Relaxed structures: HgSe

In HgSe, every Se atom was replaced by S or Te. Each began in the structure of HgSe, and the atoms and the lattice relaxed within its symmetry.

HgSe (Pmmn), relaxed in N12 (VASP):
{"group": "Pmmn", "origin": 2, "cell": {"a": 4.374, "b": 13.783, "c": 6.465}, "sites": [["Hg", "2a", 0.25, 0.25, 0.1057], ["Hg", "4e", 0.25, 0.6168, 0.4298], ["Se", "2b", 0.25, 0.75, 0.1379], ["Se", "4e", 0.25, 0.0917, 0.3462]]}

HgSe (Pmmn), relaxed in r2SCAN (VASP):
{"group": "Pmmn", "origin": 2, "cell": {"a": 4.356, "b": 13.784, "c": 6.156}, "sites": [["Hg", "2a", 0.25, 0.25, 0.0552], ["Hg", "4e", 0.25, 0.6183, 0.5129], ["Se", "2b", 0.25, 0.75, 0.2044], ["Se", "4e", 0.25, 0.0793, 0.2634]]}

HgS (Pmmn), relaxed in PBEsol (VASP):
{"group": "Pmmn", "origin": 2, "cell": {"a": 4.187, "b": 12.998, "c": 6.18}, "sites": [["Hg", "2a", 0.25, 0.25, 0.1098], ["Hg", "4e", 0.25, 0.6137, 0.4143], ["S", "2b", 0.25, 0.75, 0.1292], ["S", "4e", 0.25, 0.0932, 0.3569]]}

HgS (Pmmn), relaxed in N12 (VASP):
{"group": "Pmmn", "origin": 2, "cell": {"a": 4.208, "b": 13.111, "c": 6.178}, "sites": [["Hg", "2a", 0.25, 0.25, 0.1074], ["Hg", "4e", 0.25, 0.614, 0.4194], ["S", "2b", 0.25, 0.75, 0.1324], ["S", "4e", 0.25, 0.0942, 0.3565]]}

HgTe (Pmmn), relaxed in N12 (VASP):
{"group": "Pmmn", "origin": 2, "cell": {"a": 4.634, "b": 14.707, "c": 6.816}, "sites": [["Hg", "2a", 0.25, 0.25, 0.0978], ["Hg", "4e", 0.25, 0.6195, 0.4464], ["Te", "2b", 0.25, 0.75, 0.1485], ["Te", "4e", 0.25, 0.0894, 0.3307]]}

HgS (Pmmn), held on the lattice of HgSe, relaxed in N12 (VASP):
{"group": "Pmmn", "origin": 2, "cell": {"a": 4.375, "b": 13.777, "c": 6.465}, "sites": [["Hg", "2a", 0.25, 0.25, 0.1098], ["Hg", "4e", 0.25, 0.6256, 0.4349], ["S", "2b", 0.25, 0.75, 0.1245], ["S", "4e", 0.25, 0.1027, 0.377]]}
